Relaxed structures: Cd6TeS4Se

In Cd6TeS4Se, every Cd atom was replaced by Mg or Zn. Each began in the structure of Cd6TeS4Se, and the atoms and the lattice relaxed within its symmetry.

Cd6TeS4Se (Cm), relaxed in r2SCAN:
{"group": "Cm", "cell": {"a": 7.385, "b": 12.811, "c": 6.95, "beta": 90.0}, "sites": [["Cd", "2a", 0.344, 0, 0.4679], ["Cd", "2a", 0.4733, 0.5, 0.9953], ["Cd", "4b", 0.0127, 0.3203, 0.0112], ["Cd", "4b", 0.3287, 0.3283, 0.5082], ["S", "4b", 0.0041, 0.3291, 0.3779], ["S", "4b", 0.3317, 0.3315, 0.8762], ["Se", "2a", 0.492, 0.5, 0.3773], ["Te", "2a", 0.3364, 0, 0.8746]]}

Mg6TeS4Se (Cm), relaxed in PBEsol:
{"group": "Cm", "cell": {"a": 7.172, "b": 12.457, "c": 6.617, "beta": 90.01}, "sites": [["Mg", "2a", 0.0318, 0, 0.0068], ["Mg", "2a", 0.1549, 0.5, 0.5471], ["Mg", "4b", 0.1725, 0.1725, 0.4925], ["Mg", "4b", 0.4841, 0.1826, 0.9887], ["S", "4b", 0.168, 0.1688, 0.1211], ["S", "4b", 0.4955, 0.172, 0.619], ["Se", "2a", 0.0105, 0, 0.6186], ["Te", "2a", 0.1624, 0.5, 0.1227]]}

Zn6TeS4Se (Cm), relaxed in PBEsol:
{"group": "Cm", "cell": {"a": 6.743, "b": 11.691, "c": 6.393, "beta": 90.0}, "sites": [["S", "4b", 0.0052, 0.3287, 0.3765], ["S", "4b", 0.3308, 0.3313, 0.8757], ["Se", "2a", 0.4923, 0.5, 0.3758], ["Te", "2a", 0.3357, 0, 0.8741], ["Zn", "2a", 0.3469, 0, 0.468], ["Zn", "2a", 0.4689, 0.5, 0.9951], ["Zn", "4b", 0.0137, 0.3187, 0.0126], ["Zn", "4b", 0.3284, 0.3275, 0.5098]]}
